CoNiAs (P4/nmm)

This crystal was built from CoNiAs (P-62m) by relaxing it anew from a structure of space group P4/nmm.

Method
VASP relaxed the cell in r2SCAN, with PBE PAW potentials (Co, Ni, As), a 450 eV cutoff, Gaussian smearing of 0.1 eV. That geometry also served for the hybrid HSE06 (VASP). A copy was also relaxed with PBEsol (VASP) and the machine-learned potential MACE-MPA-0.

Computing times, on virtual CPUs of a shared Intel Xeon server
Method | k-points | One run
r2SCAN (VASP) | 11×11×7 | not given
r2SCAN (GPAW) | 11×11×7 | 3.6 min on 6 CPUs
PBEsol (VASP) | 11×11×7 | not given
TPSS (VASP) | 11×11×7 | not given
OFR2 (VASP) | 11×11×7 | not given
HSE06 (VASP) | 10×10×6 | not given
MACE-MPA-0 | n/a | under 1 s on 1 CPU
PBEsol+DMFT (w2dynamics) | 10×10×6 | not given
One run is the wall time to compute the 6-atom cell from scratch, at fixed geometry with those k-points, plus any analysis of its bands, orbitals and charges, which differs between methods. HSE06 (VASP) takes its exact exchange from every second k-point along each axis. DMFT's k-points and times are for primitive cells, which can have fewer atoms, and one run covers its bands and all the iterations of its loop.

A machine-learned potential finds that this structure, once disturbed, distorts and gains at least 7 meV per atom. The properties listed below are for a state with no moment on Co or Ni. HSE06 tends to make a metal's bands too wide and its moments too large, so a GGA is often nearer to measurement. The density of states is a broadened average over interpolated bands, and can be 20% or more from the value at the Fermi level itself.

Structure
The crystal is tetragonal (P4/nmm). Its primitive cell in extended XYZ format, in Å:
6
Lattice="3.5717 0 0 0 3.5717 0 0 0 5.7287" pbc="T T T"
Co 0 0 0
Co 1.786 1.786 0
Ni 1.786 0 1.99
Ni 0 1.786 3.738
As 1.786 0 4.262
As 0 1.786 1.466

Stability
At 0 K, MACE-MPA-0 finds it unstable against strain.

Properties
Formation energy (eV/atom): r2SCAN gives −0.182, PBEsol gives −0.295, MACE-MPA-0 gives −0.210
Volume per atom (Å³): r2SCAN gives 12.18, PBEsol gives 12.02, MACE-MPA-0 gives 12.50
Density of states at E_F (states/eV per atom): r2SCAN gives 0.30, HSE06 gives 0.19, PBEsol gives 0.34

It has no band gap in r2SCAN, and the states at the Fermi level are mainly Ni d and Co d. It has none in HSE06 either. Dynamical mean-field theory (PBEsol+DMFT in w2dynamics; U = 7.3 eV and J = 0.88 eV on Co d; U = 8.5 eV and J = 0.93 eV on Ni d; a static U of 2 eV on As p) describes the paramagnet at 600 K. Such results depend on U and J, and some true Mott insulators stay metals. The paramagnet is a Fermi liquid. It has a mass enhancement of 1.4 and no large unscreened d moment.